Crystal record: CFN (Imm2)

This crystal was built from CHN (Imm2) by replacing H by F.

VASP relaxed the cell in HSE06+D3, with PBE PAW potentials (C, N, F), a 520 eV cutoff, Gaussian smearing of 0.02 eV, 25% exact exchange screened at 0.2 1/Å, and energies, forces and stresses corrected to twice the k-points along each axis by r2SCAN's change. That geometry also served for RPA@r2SCAN (VASP). A copy was also relaxed with r2SCAN+D3(BJ) (our DFT code).

Computing times, on virtual CPUs of a shared AMD EPYC server
Method | k-points | One run
HSE06+D3 (VASP) | 4×4×4 | not given
r2SCAN+D3(BJ) (our DFT code) | 9×9×9 | 38 s on 1 CPU
GLLB-SC (GPAW) | 9×9×9 | not given
HSE03 (VASP) | 4×4×4 | not given
RPA@r2SCAN (VASP) | n/a | not given
HSE06+BSE (VASP) | 11×11×11 | not given
One run is the wall time to compute the 3-atom cell from scratch, at fixed geometry with those k-points, plus any analysis of its bands, orbitals and charges, which differs between methods. Semilocal runs correct the energies, forces and stresses of HSE06+D3 (VASP) and HSE03 (VASP) for a coarse k-mesh, and a single run's time leaves them out. The time of a method with +BSE in its name includes its semilocal bands and screening, but not the run whose gap it borrows. The RPA's time for a cell covers about twenty starts of its program, on the primitive cell and several k-meshes, which count as one run.

The cell's proportions changed by 38% as it relaxed. The formation energy's elemental references include diamond-cubic C. The RPA's numerical error is about 5 meV per atom in a crystal with a clear gap and 15 in one without, or at times three times that, so it doesn't resolve smaller differences. HSE06+D3 (VASP): In tests on layered crystals, this functional mostly had a layer's own lattice within 1%, but put the layers 2 to 3% too far apart. The HSE06+D3 k-mesh is coarse, which can put its gap about 0.05 eV off.

The crystal is orthorhombic, Imm2 (No. 44), with a = 4.262 Å, b = 4.410 Å, c = 5.428 Å. Its sites are F 2a (0, 0, 0.784); C 2a (0, 0, 0.016); N 2a (0, 0, 0.228).

Band gap (eV): HSE06+D3 gives 7.59, r2SCAN+D3(BJ) gives 6.42
Formation energy (eV/atom): r2SCAN+D3(BJ) gives −0.107, RPA@r2SCAN gives −0.011
Volume per atom (Å³): HSE06+D3 gives 17.00, r2SCAN+D3(BJ) gives 15.92
Harmonic-mean electron mass (m_e): HSE06+D3 gives 0.771, r2SCAN+D3(BJ) gives 0.774

In HSE06+D3 the gap is indirect; the valence edge is mainly N p, C p and F p. In VASP, rVV10 gives a volume per atom of 15.45 Å³ (while in our DFT code it gives 15.82 Å³). LDA in the program Quantum ESPRESSO disagrees on the volume per atom, giving 14.08 Å³. GLLB-SC in the program GPAW disagrees on the band gap, giving 10.09 eV. Excitons were added by the Bethe-Salpeter equation (HSE06+BSE, in VASP), on PBEsol bands moved rigidly to the gap of HSE06+D3. In tests, such excitons' binding energies lay up to 35% above those of published calculations. The ions are held still. In a polar crystal their screening weakens the real binding, at times severalfold if it is well under 1 eV. The equation's k-mesh and limited bands can put its refractive index 5% off, or 10% near the absorption edge. HSE06's gap is often 1 to 3 eV too narrow in a wide-gap crystal, and about 1 eV in a thin film, which puts the excitons too low by as much, and an index up to 15% too high. In HSE06+BSE, the lowest direct exciton's binding energy is 4.15 eV, the lowest bright exciton's energy is 4.42 eV and the mean refractive index at 589 nm is 1.51. The binding energy counts from the smallest direct gap, and that exciton is dark or weak. The cohesive energies that follow leave out zero-point motion and spin-orbit coupling. Auxiliary-field quantum Monte Carlo (AFQMC, in our DFT code with VASP) gives a cohesive energy of 4.47 ± 0.05 eV/atom at the HSE06+D3 geometry, while PBEsol gives 5.05, r2SCAN gives 4.47, Hartree-Fock gives 2.47 and the RPA on Hartree-Fock's orbitals gives 4.01.

At 0 K, rVV10 in our DFT code finds almost no stiffness against one strain. Local-orbital LDA in the program CP2K relaxes the crystal into a higher symmetry, or very nearly so.